Relaxed structures: Ge8S3Te5

One point defect at a time was put into Ge8S3Te5: Ge-on-S antisite (site 1 of 3); Ge-on-Te antisite (site 1 of 5); H interstitial. The perfect cell has 32 atoms. Its lattice was held, and the atoms relaxed.

Ge8S3Te5 (Pm), relaxed in PBEsol (GPAW):
{"group": "Pm", "cell": {"a": 4.176, "b": 4.024, "c": 22.999, "beta": 93.14}, "sites": [["Ge", "1a", 0.0155, 0, 0.7525], ["Ge", "1a", 0.0867, 0, 0.0147], ["Ge", "1a", 0.9248, 0, 0.2514], ["Ge", "1a", 0.9599, 0, 0.4945], ["Ge", "1b", 0.4092, 0.5, 0.3609], ["Ge", "1b", 0.4866, 0.5, 0.6205], ["Ge", "1b", 0.5034, 0.5, 0.133], ["Ge", "1b", 0.5403, 0.5, 0.8798], ["S", "1a", 0.0205, 0, 0.357], ["S", "1a", 0.1328, 0, 0.1223], ["S", "1b", 0.5296, 0.5, 0.2458], ["Te", "1a", 0.0151, 0, 0.616], ["Te", "1a", 0.0724, 0, 0.8749], ["Te", "1b", 0.4867, 0.5, 0.4865], ["Te", "1b", 0.5462, 0.5, 0.7444], ["Te", "1b", 0.6063, 0.5, 0.0037]]}

A neutral Ge-on-S antisite (site 1 of 3) in Ge8S3Te5 (Pm), 32-atom cell, relaxed in PBEsol (GPAW):
32
Lattice="-4.1763 4.0238 -0.0299 -4.1763 -4.0238 -0.0299 2.7531 0 22.9851" pbc="T T T"
Te -5.883 -1.991 0.013
Te -5.883 1.991 0.013
Ge -8.221 0 0.288
Ge -3.872 0 0.319
S -3.856 0 2.804
Ge 0.029 0 2.924
Ge -2.355 -1.919 3.116
Ge -2.355 1.919 3.116
S -2.283 -1.908 5.616
S -2.283 1.908 5.616
Ge -4.795 0 5.742
Ge -0.678 0 5.711
S -4.606 0 8.156
Ge -2.963 -2.041 8.302
S -0.368 0 8.268
Ge -2.963 2.041 8.302
Te -2.776 -2.005 11.145
Te -2.776 2.005 11.145
Ge -0.775 0 11.224
Ge -4.971 0 11.317
Te -4.932 0 14.099
Te -0.753 0 14.068
Ge -2.963 -2.025 14.234
Ge -2.963 2.025 14.234
Te -2.91 -2.014 17.06
Te -2.91 2.014 17.06
Ge -0.955 0 17.225
Ge -5.113 0 17.274
Te -5.124 0 20.067
Te -0.926 0 20.057
Ge -3.172 -2 20.174
Ge -3.172 2 20.174

A neutral Ge-on-Te antisite (site 1 of 5) in Ge8S3Te5 (Pm), 32-atom cell, relaxed in PBEsol (GPAW):
32
Lattice="-4.1763 4.0238 -0.0299 -4.1763 -4.0238 -0.0299 2.7531 0 22.9851" pbc="T T T"
Te -5.8 -2.012 0.022
Te -5.79 2.012 0.079
Ge -7.973 0.016 0.302
Ge -3.797 -0.016 0.332
S -7.931 -0.003 2.772
S -3.755 0.003 2.802
Ge -2.222 2.012 3.021
Ge -2.212 -2.012 3.095
S -2.251 -2.012 5.675
S -2.32 2.012 5.685
Ge -4.835 0.002 5.777
Ge -0.659 -0.002 5.807
S -4.589 -0.004 8.212
S -0.412 0.004 8.241
Ge -2.967 2.012 8.263
Ge -3.012 -2.012 8.444
Ge -3.008 -2.012 11.144
Te -2.843 2.012 11.204
Ge -1.048 -0.058 11.34
Ge -5.224 0.058 11.31
Ge -3.035 -2.012 13.819
Te -5.022 -0.011 14.085
Te -0.845 0.011 14.115
Ge -3.022 2.012 14.232
Te -2.952 -2.012 17.013
Te -2.94 2.012 17.082
Ge -5.159 0.027 17.251
Ge -0.983 -0.027 17.281
Ge -3.135 -2.012 20.01
Te -5.091 0.003 20.065
Te -0.915 -0.003 20.095
Ge -3.133 2.012 20.231

A neutral H interstitial in Ge8S3Te5 (Pm), 32-atom cell, relaxed in PBEsol (GPAW):
33
Lattice="-4.1763 4.0238 -0.0299 -4.1763 -4.0238 -0.0299 2.7531 0 22.9851" pbc="T T T"
Te -5.877 -2.022 0.131
Te -5.877 2.022 0.131
Ge -8.053 0 0.366
Ge -3.916 0 0.38
S -3.802 0 2.897
S 0.334 0 2.893
Ge -2.279 -1.999 3.081
Ge -2.279 1.999 3.081
S -2.323 -2.01 5.712
Ge -0.698 0 5.75
S -2.323 2.01 5.712
Ge -4.85 0 5.785
S -4.54 0 8.225
S -0.392 0 8.213
Ge -2.943 -2.014 8.277
Ge -2.943 2.014 8.277
Ge -0.814 0 10.995
Te -2.775 -2.008 11.214
Te -2.775 2.008 11.214
Ge -5.008 0 11.354
Te -0.754 0 13.855
Ge -2.995 -2.007 14.208
Te -4.956 0 14.152
Ge -2.995 2.007 14.208
H -0.809 0 15.85
Te -2.998 -2.034 17.157
Te -2.998 2.034 17.157
Ge -5.194 0 17.341
Ge -1.155 0 17.526
Te -5.161 0 20.147
Ge -3.206 -2.012 20.229
Ge -3.206 2.012 20.229
Te -0.978 0 20.374
